Orthorhombic ScZr2ZnCu2Al3 from first principles

ScZr2ZnCu2Al3 was modelled from ScZr2PdCu2Al3 (Amm2) by replacing Pd by Zn.

Method
Structure relaxed by r2SCAN in a DFT program. Relaxed separately: the hybrid HSEsol, PBEsol and the machine-learned potential PET-OMAD-S.

Computing times, on virtual CPUs of a shared AMD EPYC server
Method | k-points | One run
r2SCAN | 8×6×6 | 68 s on 1 CPU
PBEsol | 8×6×6 | 57 s on 1 CPU
r2SCAN+D3(BJ) | 8×6×6 | 64 s on 1 CPU
HSEsol | 8×6×6 | 96 s on 6 CPUs
PET-OMAD-S | n/a | under 1 s on 1 CPU
One run is the wall time to compute the 9-atom cell from scratch, at fixed geometry with those k-points, plus any analysis of its bands, orbitals and charges, which differs between methods.

HSEsol tends to make a metal's bands too wide and its moments too large, so a GGA is often nearer to measurement. HSEsol is HSE06's screened hybrid on PBEsol in place of PBE. The density of states is a broadened average over interpolated bands, and can be 20% or more from the value at the Fermi level itself.

Properties
Property | Method and value
Formation energy (eV/atom) | r2SCAN gives −0.440, PBEsol gives −0.405, PET-OMAD-S gives −0.402
Volume per atom (Å³) | r2SCAN gives 16.88, HSEsol gives 16.65, PBEsol gives 16.57, PET-OMAD-S gives 16.60
Bulk modulus (GPa) | PBEsol gives 116, PET-OMAD-S gives 105
Density of states at E_F (states/eV per atom) | r2SCAN gives 0.34, HSEsol gives 0.23, PBEsol gives 0.42
Shear modulus (GPa) | PBEsol gives 67, PET-OMAD-S gives 51
Debye temperature from elasticity (K) | PBEsol gives 450, PET-OMAD-S gives 394
Highest phonon at Γ (cm⁻¹) | PBEsol gives 326, PET-OMAD-S gives 310

It has no band gap in r2SCAN. It has none in HSEsol either.

Stability
At 0 K, r2SCAN finds no imaginary vibration in a supercell of 108 atoms.

Structure
data_ScZr2ZnCu2Al3
_symmetry_space_group_name_H-M 'Amm2'
_symmetry_Int_Tables_number 38
_cell_length_a 3.995
_cell_length_b 11.419
_cell_length_c 6.661
_cell_angle_alpha 90
_cell_angle_beta 90
_cell_angle_gamma 90
loop_
_atom_site_label
_atom_site_fract_x
_atom_site_fract_y
_atom_site_fract_z
Al1 0.5 0 0.3282
Al2 0.5 0.372 0.1984
Sc1 0 0 0.9997
Cu1 0.5 0.165 0.0743
Zr1 0 0.2107 0.3676
Zn1 0 0 0.5801